Relaxed structures: CoSnS3

In CoSnS3, the spins of the Co atoms were started parallel, alternating in sign from one plane of Co to the next, or absent. Indices refer to the conventional cell of the ordered crystal (R3c). The atoms, the lattice and the sizes of the moments relaxed in each state.

CoSnS3 (R3c), spins alternating (0001) planes, relaxed in PBE (VASP):
{"group": "R3c", "cell": {"a": 6.222, "c": 16.278}, "sites": [["Co", "6a", 0, 0, 0.3495], ["S", "18b", 0.0668, 0.347, 0.421], ["Sn", "6a", 0, 0, 0.1374]]}

CoSnS3 (R3c), no spin, relaxed in PBE (VASP):
{"group": "R3c", "cell": {"a": 6.223, "c": 16.276}, "sites": [["Co", "6a", 0, 0, 0.3495], ["S", "18b", 0.0668, 0.347, 0.421], ["Sn", "6a", 0, 0, 0.1374]]}
